Relaxed structures: Y2ScInN4

In Y2ScInN4, every In atom was replaced by Al or Ga. Each began in the structure of Y2ScInN4, and the atoms and the lattice relaxed within its symmetry.

Y2ScInN4 (Pmmm), relaxed in vdW-DF3-opt2 (Quantum ESPRESSO):
{"group": "Pmmm", "cell": {"a": 3.371, "b": 4.725, "c": 6.719}, "sites": [["In", "1c", 0, 0, 0.5], ["N", "1e", 0, 0.5, 0], ["N", "1g", 0, 0.5, 0.5], ["N", "2s", 0.5, 0, 0.2333], ["Sc", "1a", 0, 0, 0], ["Y", "2t", 0.5, 0.5, 0.249]]}

Y2ScInN4 (Pmmm), relaxed in r2SCAN+SOC (our DFT code):
{"group": "Pmmm", "cell": {"a": 3.373, "b": 4.735, "c": 6.724}, "sites": [["In", "1c", 0, 0, 0.5], ["N", "1e", 0, 0.5, 0], ["N", "1g", 0, 0.5, 0.5], ["N", "2s", 0.5, 0, 0.236], ["Sc", "1a", 0, 0, 0], ["Y", "2t", 0.5, 0.5, 0.2493]]}

Y2ScInN4 (Pmmm), relaxed in LDA (SIESTA):
{"group": "Pmmm", "cell": {"a": 3.335, "b": 4.677, "c": 6.645}, "sites": [["In", "1c", 0, 0, 0.5], ["N", "1e", 0, 0.5, 0], ["N", "1g", 0, 0.5, 0.5], ["N", "2s", 0.5, 0, 0.2329], ["Sc", "1a", 0, 0, 0], ["Y", "2t", 0.5, 0.5, 0.2489]]}

Y2ScAlN4 (Pmmm), unstable to distortion according to a learned potential, relaxed in HSE06 (our DFT code):
{"group": "Pmmm", "cell": {"a": 3.281, "b": 4.643, "c": 6.546}, "sites": [["Al", "1c", 0, 0, 0.5], ["N", "1e", 0, 0.5, 0], ["N", "1g", 0, 0.5, 0.5], ["N", "2s", 0.5, 0, 0.2625], ["Sc", "1a", 0, 0, 0], ["Y", "2t", 0.5, 0.5, 0.2553]]}

Y2ScAlN4 (Pmmm), unstable to distortion according to a learned potential, relaxed in vdW-DF3-opt2 (Quantum ESPRESSO):
{"group": "Pmmm", "cell": {"a": 3.287, "b": 4.653, "c": 6.555}, "sites": [["Al", "1c", 0, 0, 0.5], ["N", "1e", 0, 0.5, 0], ["N", "1g", 0, 0.5, 0.5], ["N", "2s", 0.5, 0, 0.2614], ["Sc", "1a", 0, 0, 0], ["Y", "2t", 0.5, 0.5, 0.2545]]}

Y2ScAlN4 (Pmmm), unstable to distortion according to a learned potential, relaxed in r2SCAN+SOC (our DFT code):
{"group": "Pmmm", "cell": {"a": 3.289, "b": 4.66, "c": 6.565}, "sites": [["Al", "1c", 0, 0, 0.5], ["N", "1e", 0, 0.5, 0], ["N", "1g", 0, 0.5, 0.5], ["N", "2s", 0.5, 0, 0.2631], ["Sc", "1a", 0, 0, 0], ["Y", "2t", 0.5, 0.5, 0.2551]]}

Y2ScAlN4 (Pmmm), unstable to distortion according to a learned potential, relaxed in LDA (SIESTA):
{"group": "Pmmm", "cell": {"a": 3.253, "b": 4.603, "c": 6.486}, "sites": [["Al", "1c", 0, 0, 0.5], ["N", "1e", 0, 0.5, 0], ["N", "1g", 0, 0.5, 0.5], ["N", "2s", 0.5, 0, 0.2607], ["Sc", "1a", 0, 0, 0], ["Y", "2t", 0.5, 0.5, 0.2543]]}

Y2ScGaN4 (Pmmm), unstable to distortion according to a learned potential, relaxed in vdW-DF3-opt2 (Quantum ESPRESSO):
{"group": "Pmmm", "cell": {"a": 3.328, "b": 4.664, "c": 6.6}, "sites": [["Ga", "1c", 0, 0, 0.5], ["N", "1e", 0, 0.5, 0], ["N", "1g", 0, 0.5, 0.5], ["N", "2s", 0.5, 0, 0.2473], ["Sc", "1a", 0, 0, 0], ["Y", "2t", 0.5, 0.5, 0.2536]]}

Y2ScGaN4 (Pmmm), unstable to distortion according to a learned potential, relaxed in r2SCAN+SOC (our DFT code):
{"group": "Pmmm", "cell": {"a": 3.326, "b": 4.674, "c": 6.601}, "sites": [["Ga", "1c", 0, 0, 0.5], ["N", "1e", 0, 0.5, 0], ["N", "1g", 0, 0.5, 0.5], ["N", "2s", 0.5, 0, 0.2512], ["Sc", "1a", 0, 0, 0], ["Y", "2t", 0.5, 0.5, 0.2542]]}

Y2ScGaN4 (Pmmm), unstable to distortion according to a learned potential, relaxed in LDA (SIESTA):
{"group": "Pmmm", "cell": {"a": 3.29, "b": 4.616, "c": 6.525}, "sites": [["Ga", "1c", 0, 0, 0.5], ["N", "1e", 0, 0.5, 0], ["N", "1g", 0, 0.5, 0.5], ["N", "2s", 0.5, 0, 0.248], ["Sc", "1a", 0, 0, 0], ["Y", "2t", 0.5, 0.5, 0.2536]]}

Y2ScGaN4 (Pmmm), held on the lattice of Y2ScInN4, relaxed in HSE06 (our DFT code):
{"group": "Pmmm", "cell": {"a": 3.362, "b": 4.72, "c": 6.703}, "sites": [["Ga", "1c", 0, 0, 0.5], ["N", "1e", 0, 0.5, 0], ["N", "1g", 0, 0.5, 0.5], ["N", "2s", 0.5, 0, 0.2508], ["Sc", "1a", 0, 0, 0], ["Y", "2t", 0.5, 0.5, 0.2543]]}

Y2ScGaN4 (Pmmm), held on the lattice of Y2ScInN4, relaxed in PBEsol (our DFT code):
{"group": "Pmmm", "cell": {"a": 3.354, "b": 4.703, "c": 6.684}, "sites": [["Ga", "1c", 0, 0, 0.5], ["N", "1e", 0, 0.5, 0], ["N", "1g", 0, 0.5, 0.5], ["N", "2s", 0.5, 0, 0.2476], ["Sc", "1a", 0, 0, 0], ["Y", "2t", 0.5, 0.5, 0.2537]]}

Y2ScGaN4 (Pmmm), held on the lattice of Y2ScInN4, relaxed in r2SCAN (our DFT code):
{"group": "Pmmm", "cell": {"a": 3.374, "b": 4.735, "c": 6.725}, "sites": [["Ga", "1c", 0, 0, 0.5], ["N", "1e", 0, 0.5, 0], ["N", "1g", 0, 0.5, 0.5], ["N", "2s", 0.5, 0, 0.2495], ["Sc", "1a", 0, 0, 0], ["Y", "2t", 0.5, 0.5, 0.2541]]}

Y2ScGaN4 (Pmmm), held on the lattice of Y2ScInN4, relaxed in vdW-DF3-opt2 (Quantum ESPRESSO):
{"group": "Pmmm", "cell": {"a": 3.371, "b": 4.725, "c": 6.719}, "sites": [["Ga", "1c", 0, 0, 0.5], ["N", "1e", 0, 0.5, 0], ["N", "1g", 0, 0.5, 0.5], ["N", "2s", 0.5, 0, 0.2453], ["Sc", "1a", 0, 0, 0], ["Y", "2t", 0.5, 0.5, 0.2533]]}

Y2ScGaN4 (Pmmm), held on the lattice of Y2ScInN4, relaxed in r2SCAN+SOC (our DFT code):
{"group": "Pmmm", "cell": {"a": 3.373, "b": 4.735, "c": 6.724}, "sites": [["Ga", "1c", 0, 0, 0.5], ["N", "1e", 0, 0.5, 0], ["N", "1g", 0, 0.5, 0.5], ["N", "2s", 0.5, 0, 0.2496], ["Sc", "1a", 0, 0, 0], ["Y", "2t", 0.5, 0.5, 0.2541]]}

Y2ScGaN4 (Pmmm), held on the lattice of Y2ScInN4, relaxed in LDA (SIESTA):
{"group": "Pmmm", "cell": {"a": 3.335, "b": 4.677, "c": 6.645}, "sites": [["Ga", "1c", 0, 0, 0.5], ["N", "1e", 0, 0.5, 0], ["N", "1g", 0, 0.5, 0.5], ["N", "2s", 0.5, 0, 0.2463], ["Sc", "1a", 0, 0, 0], ["Y", "2t", 0.5, 0.5, 0.2533]]}
